Relaxed structures: AlAs

In AlAs, a fraction x of the As atoms was replaced by Sb. Every composition used one cell of 8 atoms with 4 of these sites, and the atoms and the lattice relaxed.

AlAs (F-43m), relaxed in LAK (VASP):
{"group": "F-43m", "cell": {"a": 5.732}, "sites": [["Al", "4a", 0, 0, 0], ["As", "4c", 0.25, 0.25, 0.25]]}

Al4SbAs3 (P-43m), relaxed in PBEsol (VASP):
{"group": "P-43m", "cell": {"a": 5.804}, "sites": [["Al", "4e", 0.2593, 0.2593, 0.7407], ["As", "3c", 0, 0.5, 0.5], ["Sb", "1a", 0, 0, 0]]}

Al2SbAs (P-4m2), relaxed in LAK (VASP):
{"group": "P-4m2", "cell": {"a": 4.239, "c": 6.014}, "sites": [["Al", "2g", 0, 0.5, 0.2308], ["As", "1a", 0, 0, 0], ["Sb", "1c", 0.5, 0.5, 0.5]]}

Al4Sb3As (P-43m), relaxed in PBEsol (VASP):
{"group": "P-43m", "cell": {"a": 6.047}, "sites": [["Al", "4e", 0.2599, 0.2599, 0.2599], ["As", "1b", 0.5, 0.5, 0.5], ["Sb", "3d", 0, 0, 0.5]]}
